Crystal record: RuCoAg2 (P4/mmm)

This crystal was modelled from RuCoCu2 (P4/mmm; itself made from RuAl by substitution) by replacing Cu by Ag.

PBEsol: plane-wave DFT (our DFT code), gave the structure
SevenNet-l3i5: machine-learned potential, relaxed for itself
r2SCAN: meta-GGA DFT (our DFT code), relaxed for itself
PBE: plane-wave DFT (VASP), relaxed for itself

Computing times, on virtual CPUs of a shared Intel Xeon (Granite Rapids) server
Method | k-points | One run
PBEsol (our DFT code) | 14×14×5 | 1.9 min on 1 CPU
PBE (VASP) | 14×14×5 | not given
r2SCAN (our DFT code) | 14×14×5 | 2.3 min on 1 CPU
SevenNet-l3i5 | n/a | under 1 s on 1 CPU
One run is the wall time to compute the 4-atom cell from scratch, at fixed geometry with those k-points, plus any analysis of its bands, orbitals and charges, which differs between methods.

A machine-learned potential finds that this structure, once disturbed, distorts and gains at least 26 meV per atom. The density of states is a broadened average over interpolated bands, and can be 20% or more from the value at the Fermi level itself. The spins were started parallel, and another order may lie lower.

{"space_group": "P4/mmm (No. 123)", "abc_angstrom": [2.627, 2.627, 8.327], "angles": [90, 90, 90], "sites": [["Co", "1c", 0.5, 0.5, 0], ["Ag", "2g", 0, 0, 0.2392], ["Ru", "1d", 0.5, 0.5, 0.5]]}

Property | PBEsol | SevenNet-l3i5 | r2SCAN | PBE
Formation energy (eV/atom) | 0.574 | 0.613 | n/a | 0.557
Spin moment per atom (μB) | 0.59 | n/a | 0.86 | 0.71
Volume per atom (Å³) | 14.36 | 15.15 | n/a | 15.14
Bulk modulus (GPa) | 177 | 154 | n/a | n/a
Density of states at E_F (states/eV per atom) | 1.21 | n/a | 0.63 | 1.07
Shear modulus (GPa) | 58 | 34 | n/a | n/a
Debye temperature from elasticity (K) | 319 | 249 | n/a | n/a
Highest phonon at Γ (cm⁻¹) | 226 | 217 | n/a | n/a

It has no band gap in PBEsol, and the states at the Fermi level are mainly Ru d and Co d.

At 0 K, PBEsol finds no imaginary vibration at the zone centre, though SevenNet-l3i5 finds it unstable, with imaginary vibration in a supercell of 64 atoms (down to 95i cm⁻¹). In PBEsol it is unstable against its elements.